Relaxed structures: K2AlF5

One point defect at a time was put into K2AlF5: F vacancy (2-fold site); K vacancy; K interstitial. The perfect cell has 32 atoms. Its lattice was held, and the atoms relaxed.

A neutral K vacancy in K2AlF5 (P4/mmm), 32-atom cell, spin-polarized, relaxed in PBEsol (GPAW):
{"group": "Fmmm", "cell": {"a": 11.791, "b": 11.791, "c": 14.872}, "sites": [["Al", "16n", 0.2464, 0, 0.1246], ["F", "8d", 0.25, 0, 0.25], ["F", "8g", 0.2403, 0, 0], ["F", "32p", 0.1368, 0.1073, 0.1271], ["F", "32p", 0.15, 0.1108, 0.3738], ["K", "4a", 0, 0, 0], ["K", "8e", 0.25, 0.25, 0], ["K", "8f", 0.25, 0.25, 0.25], ["K", "8i", 0, 0, 0.2653]]}

A neutral K interstitial in K2AlF5 (P4/mmm), 32-atom cell, spin-polarized, relaxed in PBEsol (GPAW):
{"group": "I4/mmm", "cell": {"a": 8.337, "c": 14.872}, "sites": [["Al", "8g", 0, 0.5, 0.1245], ["F", "4c", 0, 0.5, 0], ["F", "4d", 0, 0.5, 0.25], ["F", "16n", 0, 0.2817, 0.3791], ["F", "16n", 0, 0.284, 0.1268], ["K", "2b", 0, 0, 0.5], ["K", "8f", 0.25, 0.25, 0.25], ["K", "8h", 0.2161, 0.2161, 0]]}
